Relaxed structures: FeCr2S4

Biaxial strain was applied to FeCr2S4 in the (001) plane. Positive strain is tensile. The atoms and the rest of the lattice relaxed, so that the only stress is the imposed one.

FeCr2S4 (Fd-3m), spin-polarized, not the ground state, relaxed in PBE (VASP):
{"group": "Fd-3m", "origin": 2, "cell": {"a": 9.992}, "sites": [["Cr", "16c", 0, 0, 0], ["Fe", "8b", 0.125, 0.125, 0.625], ["S", "32e", 0.0085, 0.0085, 0.2415]]}

FeCr2S4 (Fd-3m), -0.5% biaxial strain in the (001) plane, spin-polarized, not the ground state, relaxed in PBE (VASP):
{"group": "I4_1/amd", "origin": 2, "cell": {"a": 7.03, "c": 10.038}, "sites": [["Cr", "8d", 0, 0, 0.5], ["Fe", "4a", 0, 0.25, 0.875], ["S", "16h", 0, 0.0157, 0.2595]]}

FeCr2S4 (Fd-3m), -1% biaxial strain in the (001) plane, spin-polarized, not the ground state, relaxed in PBE (VASP):
{"group": "I4_1/amd", "origin": 2, "cell": {"a": 6.994, "c": 10.082}, "sites": [["Cr", "8d", 0, 0, 0.5], ["Fe", "4a", 0, 0.25, 0.875], ["S", "16h", 0, 0.0144, 0.2605]]}

FeCr2S4 (Fd-3m), -1.5% biaxial strain in the (001) plane, spin-polarized, not the ground state, relaxed in PBE (VASP):
{"group": "I4_1/amd", "origin": 2, "cell": {"a": 6.959, "c": 10.126}, "sites": [["Cr", "8d", 0, 0, 0.5], ["Fe", "4a", 0, 0.25, 0.875], ["S", "16h", 0, 0.013, 0.2615]]}

FeCr2S4 (Fd-3m), -1.5% biaxial strain in the (001) plane, other dimensions held, spin-polarized, not the ground state, relaxed in PBE (VASP):
{"group": "I4_1/amd", "origin": 2, "cell": {"a": 6.959, "c": 9.992}, "sites": [["Cr", "8d", 0, 0, 0.5], ["Fe", "4a", 0, 0.25, 0.875], ["S", "16h", 0, 0.0139, 0.2598]]}
